Triclinic Cu2InBTe3Se from first principles

This crystal was modelled from Cu2InBSe4 (I-4) by replacing 75% of the Se by Te in an ordered pattern.

HSE06: hybrid DFT, gave the structure
r2SCAN: meta-GGA DFT, relaxed for itself
r2SCAN+SOC: meta-GGA DFT, at the HSE06 geometry

Computing times, on virtual CPUs of a shared AMD EPYC server
Method | k-points | One run
HSE06 | 3×3×3 | 1.7 min on 1 CPU
r2SCAN | 6×6×6 | 4.5 min on 1 CPU
r2SCAN+SOC | 6×6×6 | 5.2 min on 4 CPUs
One run is the wall time to compute the 8-atom cell from scratch, at fixed geometry with those k-points, plus any analysis of its bands, orbitals and charges, which differs between methods. Semilocal runs correct the energies, forces and stresses of HSE06 for a coarse k-mesh, and a single run's time leaves them out.

The HSE06 k-mesh is coarse, which can put its gap about 0.05 eV off.

Band gap (eV): HSE06 gives 1.52, r2SCAN gives 0.86, r2SCAN+SOC gives 0.80
Formation energy (eV/atom): HSE06 gives −0.212, r2SCAN gives −0.146
Volume per atom (Å³): HSE06 gives 24.69, r2SCAN gives 24.50
Harmonic-mean electron mass (m_e): r2SCAN gives 0.229
Harmonic-mean hole mass (m_e): r2SCAN gives 0.22

At 0 K, HSE06 finds no imaginary vibration at the zone centre. Its HSE06 energy of mixing from Cu2InBSe4 and Cu2InBTe4 in the I-4 structure is +12 meV/atom.

The crystal is triclinic (P1). Its primitive cell in fractional coordinates:
a, b, c = 7.088, 7.066, 7.033 Å; α, β, γ = 130.72°, 130.96°, 71.75°
B 0.7439 0.2417 0.4755
Cu 0.9823 0.012 0.0064
Cu 0.2628 0.7599 0.5171
Se 0.6489 0.1226 0.0571
Te 0.8843 0.9307 0.5326
Te 0.0673 0.5969 0.9392
Te 0.3987 0.3489 0.4659
In 0.5117 0.4874 0.0061

In has 1 Se at 2.63 and 3 Te at 2.77 to 2.78 Å; Cu has 1 Se at 2.43 to 2.56 and 3 Te at 2.58 to 2.70 Å; B has 1 Se at 2.08 and 3 Te at 2.29 to 2.30 Å.